Relaxed structures: Ge4STe3

Biaxial strain was applied to Ge4STe3 in the (001) plane. Positive strain is tensile. Indices refer to the conventional cell of the ordered crystal (Pm). The atoms and the rest of the lattice relaxed, so that the only stress is the imposed one.

Ge4STe3 (Pm), +0.75% biaxial strain in the (001) plane, relaxed in rev-vdW-DF2 (Quantum ESPRESSO):
{"group": "Pm", "cell": {"a": 4.351, "b": 4.147, "c": 11.929, "beta": 94.34}, "sites": [["Ge", "1a", 0.6715, 0, 0.8761], ["Ge", "1a", 0.7194, 0, 0.3825], ["Ge", "1b", 0.2061, 0.5, 0.13], ["Ge", "1b", 0.2526, 0.5, 0.6495], ["S", "1b", 0.3149, 0.5, 0.859], ["Te", "1a", 0.7565, 0, 0.1152], ["Te", "1a", 0.8026, 0, 0.621], ["Te", "1b", 0.2764, 0.5, 0.3666]]}

Ge4STe3 (Pm), +1.5% biaxial strain in the (001) plane, relaxed in rev-vdW-DF2 (Quantum ESPRESSO) (doubtful):
{"group": "Pm", "cell": {"a": 4.383, "b": 4.178, "c": 11.929, "beta": 94.7}, "sites": [["Ge", "1a", 0.668, 0, 0.8762], ["Ge", "1a", 0.7178, 0, 0.3826], ["Ge", "1b", 0.2033, 0.5, 0.1298], ["Ge", "1b", 0.2508, 0.5, 0.6495], ["S", "1b", 0.3165, 0.5, 0.8588], ["Te", "1a", 0.7588, 0, 0.1154], ["Te", "1a", 0.8057, 0, 0.6213], ["Te", "1b", 0.2792, 0.5, 0.3665]]}

Ge4STe3 (Pm), +2.25% biaxial strain in the (001) plane, relaxed in rev-vdW-DF2 (Quantum ESPRESSO):
{"group": "Pm", "cell": {"a": 4.416, "b": 4.209, "c": 11.929, "beta": 95.08}, "sites": [["Ge", "1a", 0.6642, 0, 0.8762], ["Ge", "1a", 0.7163, 0, 0.3827], ["Ge", "1b", 0.2007, 0.5, 0.1295], ["Ge", "1b", 0.2489, 0.5, 0.6495], ["S", "1b", 0.3179, 0.5, 0.8586], ["Te", "1a", 0.7612, 0, 0.1155], ["Te", "1a", 0.8087, 0, 0.6216], ["Te", "1b", 0.2821, 0.5, 0.3663]]}

Ge4STe3 (Pm), +2.25% biaxial strain in the (001) plane, other dimensions held, relaxed in rev-vdW-DF2 (Quantum ESPRESSO):
{"group": "Pm", "cell": {"a": 4.416, "b": 4.209, "c": 11.932, "beta": 94.05}, "sites": [["Ge", "1a", 0.661, 0, 0.8754], ["Ge", "1a", 0.7155, 0, 0.3817], ["Ge", "1b", 0.2059, 0.5, 0.1293], ["Ge", "1b", 0.2469, 0.5, 0.6499], ["S", "1b", 0.3142, 0.5, 0.8594], ["Te", "1a", 0.7676, 0, 0.1157], ["Te", "1a", 0.8066, 0, 0.6219], ["Te", "1b", 0.2822, 0.5, 0.3667]]}
